Ba2InSnP (P21/m)

Ba2InSnP was derived from Ba2GaSnP (P21/m) by replacing Ga by In.

Method
VASP relaxed the cell in r2SCAN, with PBE PAW potentials (P, In_d, Sn_d, Ba_sv_GW), a 520 eV cutoff, Gaussian smearing of 0.1 eV. That geometry also served for the hybrid HSE06 (VASP). A copy was also relaxed with PBEsol (VASP) and the machine-learned potential SevenNet-0.

Computing times, on virtual CPUs of a shared Intel Xeon server
Method | k-points | One run
r2SCAN (VASP) | 4×6×3 | 3.7 min on 6 CPUs
PBEsol (VASP) | 4×6×3 | 4.1 min on 4 CPUs
TPSS (VASP) | 4×6×3 | 10 min on 2 CPUs
MS0 (VASP) | 4×6×3 | 5.4 min on 4 CPUs
PBEsol0 (VASP) | 2×4×2 | 4.5 min on 16 CPUs
HSE06 (VASP) | 2×4×2 | 6.5 min on 16 CPUs
SevenNet-0 | n/a | under 1 s on 1 CPU
One run is the wall time to compute the 10-atom cell from scratch, at fixed geometry with those k-points, plus any analysis of its bands, orbitals and charges, which differs between methods.

The cell's proportions changed by 43% as it relaxed. The formation energy's elemental references include orthorhombic P.

Properties
Method | Band gap (eV) | Formation energy (eV/atom) | Volume per atom (Å³) | Bulk modulus (GPa)
r2SCAN | 0.08 | −0.919 | 34.20 | n/a
HSE06 | 0.19 | n/a | n/a | n/a
PBEsol | 0.00 | −0.783 | 32.51 | n/a
SevenNet-0 | n/a | −0.812 | 34.66 | 27

Stability
At 0 K, SevenNet-0 finds no imaginary vibration in a supercell of 80 atoms.

Structure
Monoclinic, P21/m (No. 11), with a = 8.217 Å, b = 4.911 Å, c = 8.492 Å, β = 93.6°
P 2e (0.238, 3/4, 0.106)
In 2e (0.332, 3/4, 0.407)
Sn 2e (0.282, 1/4, 0.587)
Ba 2e (0.500, 1/4, 0.178), 2e (0.002, 1/4, 0.222)